Crystal record: WCoCu (P3112)

WCoCu was modelled from WCoAl (P3112; itself made from WAl2 by substitution) by replacing Al by Cu.

Method
Structure relaxed by LDA in the program Quantum ESPRESSO. Relaxed separately: the machine-learned potential MACE-MPA-0 and BLYP (VASP).

Computing times, on virtual CPUs of a shared server
Method | k-points | One run
LDA (Quantum ESPRESSO) | 8×8×5 | 2.4 min on 6 CPUs
BLYP (VASP) | 8×8×5 | not given
MACE-MPA-0 | n/a | under 1 s on 1 CPU
One run is the wall time to compute the 9-atom cell from scratch, at fixed geometry with those k-points, plus any analysis of its bands, orbitals and charges, which differs between methods.

The density of states is a broadened average over interpolated bands, and can be 20% or more from the value at the Fermi level itself. The properties listed below are for a state with no moment on Co.

Properties
Formation energy (eV/atom): LDA gives 0.186, MACE-MPA-0 gives 0.226, BLYP gives 0.220
Volume per atom (Å³): LDA gives 11.98, MACE-MPA-0 gives 12.79, BLYP gives 13.33
Bulk modulus (GPa): MACE-MPA-0 gives 229
Density of states at E_F (states/eV per atom): LDA gives 0.93, BLYP gives 1.03

It has no band gap in LDA, and the states at the Fermi level are mainly Co d and W d.

Stability
At 0 K, MACE-MPA-0 finds no imaginary vibration in a supercell of 72 atoms. In LDA it is unstable against its elements.

Structure
data_WCoCu
_symmetry_space_group_name_H-M 'P3112'
_symmetry_Int_Tables_number 151
_cell_length_a 4.418
_cell_length_b 4.418
_cell_length_c 6.381
_cell_angle_alpha 90
_cell_angle_beta 90
_cell_angle_gamma 120
loop_
_atom_site_label
_atom_site_fract_x
_atom_site_fract_y
_atom_site_fract_z
Cu1 0.2075 0.415 0.1667
Co1 0.231 0.1155 0.5
W1 0.5415 0.083 0.1667